Computed properties of TaIr2Cu (P4/mmm)

TaIr2Cu was derived from TaCo2Cu (P4/mmm) by replacing Co by Ir.

Structure relaxed by r2SCAN in our DFT code. Relaxed separately: PBEsol (our DFT code).

Computing times, on virtual CPUs of a shared AMD EPYC server
Method | k-points | One run
r2SCAN (our DFT code) | 10×10×11 | 37 s on 1 CPU
PBEsol (our DFT code) | 10×10×11 | 28 s on 1 CPU
SCAN (VASP) | 10×10×11 | not given
HSE06 (our DFT code) | 8×8×9 | 36 s on 4 CPUs
One run is the wall time to compute the 4-atom cell from scratch, at fixed geometry with those k-points, plus any analysis of its bands, orbitals and charges, which differs between methods.

The plasma energy is the unscreened one, from the bands' slopes on the Fermi surface, which was sampled on a fine grid of its own, and not on the k-mesh. It is not the plasmon's energy, which is shifted by transitions between bands. Among metals that have been measured, Drude fits to optical data mostly come within 10% of such values for simple and noble metals. They are up to about 40% lower for transition metals and their compounds, and lower still for strongly correlated ones. The mean over directions is a root mean square. Spin-orbit coupling can matter with Ir and Ta: in tests on metals with 5d elements, it lowered the plasma energy by 5% typically and 17% at most. The resistivity is only the part that phonons cause in a perfect, ordered crystal, by the Boltzmann equation with harmonic phonons and no thermal expansion. In tests, half of 74 compounds measured 1.1 to 2 times r2SCAN's value, or 1.2 to 2.1 times PBEsol's, in part from their defects. A quarter measured more, carbides often several times as much, and a few about a third less than was computed. Spin-orbit coupling is left out, and can matter with Ir or Ta: in tests with Ta, W, Re, Ir and Pt, leaving it out put the resistivity 4 to 36% low. The mean over directions is the inverse of the mean conductivity, and is near a polycrystal's value.

{"space_group": "P4/mmm (No. 123)", "abc_angstrom": [3.997, 3.997, 3.593], "angles": [90, 90, 90], "sites": [["Ir", "2e", 0, 0.5, 0.5], ["Cu", "1c", 0.5, 0.5, 0], ["Ta", "1a", 0, 0, 0]]}

Formation energy (eV/atom): r2SCAN gives −0.455, PBEsol gives −0.402
Volume per atom (Å³): r2SCAN gives 14.35, PBEsol gives 14.17
Resistivity from phonons at 300 K (mean over directions), in μΩ cm: r2SCAN gives 11.05, PBEsol gives 11.37
Drude plasma energy (mean over directions), in eV: r2SCAN gives 3.61, PBEsol gives 3.56

It has no band gap in r2SCAN, and the states at the Fermi level are mainly Ir d and Ta d. It has none in HSE06 either.

At 0 K, r2SCAN finds no imaginary vibration in a supercell of 256 atoms.